Crystal record: HgCd5S2Te4 (P3m1)

HgCd5S2Te4 was derived from MgCd5S2Te4 (P3m1; itself made from CdTe by substitution) by replacing Mg by Hg.

Method
Structure relaxed by r2SCAN in our DFT code. Also run on that structure: the hybrid HSE06 (VASP).

Computing times, on virtual CPUs of a shared AMD EPYC server
Method | k-points | One run
r2SCAN (our DFT code) | 6×6×1 | 72 s on 1 CPU
r2SCAN+D4 (VASP) | 6×6×1 | not given
B1WC (VASP) | 4×4×1 | not given
HSE06 (VASP) | 4×4×1 | not given
One run is the wall time to compute the 12-atom cell from scratch, at fixed geometry with those k-points, plus any analysis of its bands, orbitals and charges, which differs between methods.

Spin-orbit coupling is left out of the properties listed below, though the crystal holds Hg and Te. The formation energy's elemental references include the S8 molecule. For the thermal conductivity, force constants were fitted to randomly displaced supercells, with k-meshes of their own, for the phonons' Boltzmann equation with three-phonon, four-phonon and isotope scattering. The crystal is perfect, ordered and at its 0 K volume, and conduction and scattering by electrons are left out. With r2SCAN or PBEsol, half of about 90 measured crystals came within a fifth and nine in ten within a factor of 2, not counting the softest and most anharmonic, for which no value is given. Heat that tunnels between modes is added, by Wigner's formula. Where a gap was too narrow for Born charges, long-range dipole forces are left out, which in tests changed a value by up to about 10%. A random alloy can conduct several times less than an ordered one, and tens of times less if its masses differ widely. A learned potential lacks long-range dipole forces, and is typically 10 to 25% from DFT.

Structure
Trigonal, P3m1 (No. 156), with a = 4.479 Å, c = 22.007 Å
Hg 1b (1/3, 2/3, 0.3443)
S 1b (1/3, 2/3, 0.4611), 1c (2/3, 1/3, 0.9601)
Cd 1b (1/3, 2/3, 0.9888), 1c (2/3, 1/3, 0.1664), 1c (2/3, 1/3, 0.4895), 1b (1/3, 2/3, 0.6672), 1c (2/3, 1/3, 0.8444)
Te 1b (1/3, 2/3, 0.1182), 1c (2/3, 1/3, 0.2951), 1c (2/3, 1/3, 0.6190), 1b (1/3, 2/3, 0.7958)

Properties
Band gap (eV): r2SCAN gives 0.36, HSE06 gives 0.78
Formation energy (eV/atom): r2SCAN gives −0.534
Volume per atom (Å³): r2SCAN gives 31.87
Mean lattice thermal conductivity at 300 K (W/(m K)): r2SCAN gives 1.42

In r2SCAN the valence edge is mainly Te p; the conduction edge is mainly Cd s. SOGGA in the program VASP disagrees on the formation energy, giving −0.324 eV/atom. Local-orbital PBEsol in the program CP2K disagrees on the band gap, giving 0.00 eV.

Stability
At 0 K, r2SCAN finds no imaginary vibration at the zone centre.